Relaxed structures: BaCa2F6

Biaxial strain was applied to BaCa2F6 in the (0001) plane. Positive strain is tensile. Indices refer to the conventional cell of the ordered crystal (P-3m1). On the cubic axes of the simpler crystal in which Ca and Ba aren't told apart, (0001) is of the type {111}. The atoms and the rest of the lattice relaxed, so that the only stress is the imposed one.

BaCa2F6 (P-3m1), relaxed in PBEsol (VASP):
{"group": "P-3m1", "cell": {"a": 4.042, "c": 19.611}, "sites": [["Ba", "2d", "1/3", "2/3", 0.598], ["Ca", "2c", 0, 0, 0.2283], ["Ca", "2d", "1/3", "2/3", 0.0762], ["F", "2c", 0, 0, 0.112], ["F", "2c", 0, 0, 0.3469], ["F", "2d", "1/3", "2/3", 0.1927], ["F", "2d", "1/3", "2/3", 0.4569], ["F", "2d", "1/3", "2/3", 0.7354], ["F", "2d", "1/3", "2/3", 0.9595]]}

BaCa2F6 (P-3m1), -1.6% biaxial strain in the (0001) plane, relaxed in PBEsol (VASP):
{"group": "P-3m1", "cell": {"a": 3.978, "c": 19.902}, "sites": [["Ba", "2d", "1/3", "2/3", 0.598], ["Ca", "2c", 0, 0, 0.2282], ["Ca", "2d", "1/3", "2/3", 0.0761], ["F", "2c", 0, 0, 0.1127], ["F", "2c", 0, 0, 0.3458], ["F", "2d", "1/3", "2/3", 0.1918], ["F", "2d", "1/3", "2/3", 0.458], ["F", "2d", "1/3", "2/3", 0.7347], ["F", "2d", "1/3", "2/3", 0.9603]]}

BaCa2F6 (P-3m1), -0.8% biaxial strain in the (0001) plane, relaxed in PBEsol (VASP):
{"group": "P-3m1", "cell": {"a": 4.01, "c": 19.755}, "sites": [["Ba", "2d", "1/3", "2/3", 0.598], ["Ca", "2c", 0, 0, 0.2283], ["Ca", "2d", "1/3", "2/3", 0.0762], ["F", "2c", 0, 0, 0.1123], ["F", "2c", 0, 0, 0.3463], ["F", "2d", "1/3", "2/3", 0.1922], ["F", "2d", "1/3", "2/3", 0.4575], ["F", "2d", "1/3", "2/3", 0.7351], ["F", "2d", "1/3", "2/3", 0.9599]]}

BaCa2F6 (P-3m1), +0.8% biaxial strain in the (0001) plane, relaxed in PBEsol (VASP):
{"group": "P-3m1", "cell": {"a": 4.075, "c": 19.47}, "sites": [["Ba", "2d", "1/3", "2/3", 0.5979], ["Ca", "2c", 0, 0, 0.2284], ["Ca", "2d", "1/3", "2/3", 0.0762], ["F", "2c", 0, 0, 0.1116], ["F", "2c", 0, 0, 0.3475], ["F", "2d", "1/3", "2/3", 0.1932], ["F", "2d", "1/3", "2/3", 0.4563], ["F", "2d", "1/3", "2/3", 0.7358], ["F", "2d", "1/3", "2/3", 0.9591]]}

BaCa2F6 (P-3m1), +1.6% biaxial strain in the (0001) plane, relaxed in PBEsol (VASP):
{"group": "P-3m1", "cell": {"a": 4.107, "c": 19.334}, "sites": [["Ba", "2d", "1/3", "2/3", 0.5979], ["Ca", "2c", 0, 0, 0.2285], ["Ca", "2d", "1/3", "2/3", 0.0763], ["F", "2c", 0, 0, 0.1113], ["F", "2c", 0, 0, 0.348], ["F", "2d", "1/3", "2/3", 0.1936], ["F", "2d", "1/3", "2/3", 0.4557], ["F", "2d", "1/3", "2/3", 0.7362], ["F", "2d", "1/3", "2/3", 0.9587]]}

BaCa2F6 (P-3m1), +1.6% biaxial strain in the (0001) plane, other dimensions held, relaxed in PBEsol (VASP):
{"group": "P-3m1", "cell": {"a": 4.107, "c": 19.611}, "sites": [["Ba", "2d", "1/3", "2/3", 0.5981], ["Ca", "2c", 0, 0, 0.2284], ["Ca", "2d", "1/3", "2/3", 0.0762], ["F", "2c", 0, 0, 0.112], ["F", "2c", 0, 0, 0.3476], ["F", "2d", "1/3", "2/3", 0.1928], ["F", "2d", "1/3", "2/3", 0.4554], ["F", "2d", "1/3", "2/3", 0.7357], ["F", "2d", "1/3", "2/3", 0.9595]]}
